Relaxed structures: Ag2PdSn

Films of Ag2PdSn were cut with (001) or (100) faces. Each has the bulk's composition, and bare surfaces. Indices refer to the conventional cell of the ordered crystal (Pmmn). The in-plane lattice was held at the bulk's, and all atoms relaxed.

The (001) surface of Ag2PdSn (Pmmn), 10.3 Å film, relaxed in LDA (VASP):
16
Lattice="4.6331 0 0 0 5.5824 0 0 0 21.7576" pbc="T T F"
Ag 2.317 1.419 6.636
Ag 2.317 4.164 6.636
Sn 0 0 7.336
Pd 0 2.791 7.559
Sn 2.317 2.791 9.11
Pd 2.317 0 9.154
Ag 0 1.38 10.066
Ag 0 4.202 10.066
Ag 2.317 1.411 11.691
Ag 2.317 4.172 11.691
Sn 0 0 12.648
Pd 0 2.791 12.604
Pd 2.317 0 14.199
Sn 2.317 2.791 14.422
Ag 0 1.373 15.121
Ag 0 4.21 15.121

The (100) surface of Ag2PdSn (Pmmn), 9.2 Å film, relaxed in LDA (VASP):
16
Lattice="5.5824 0 0 0 5.1537 0 0 0 19.9332" pbc="T T F"
Sn 0 1.856 6.352
Ag 1.408 4.451 6.455
Ag 4.174 4.451 6.455
Pd 2.791 1.888 6.647
Pd 0 3.321 8.735
Ag 1.382 0.766 8.814
Ag 4.201 0.766 8.814
Sn 2.791 3.338 8.845
Sn 0 1.815 11.089
Ag 1.409 4.388 11.119
Ag 4.173 4.388 11.119
Pd 2.791 1.833 11.198
Pd 0 3.266 13.286
Ag 1.383 0.702 13.478
Ag 4.199 0.702 13.478
Sn 2.791 3.298 13.581
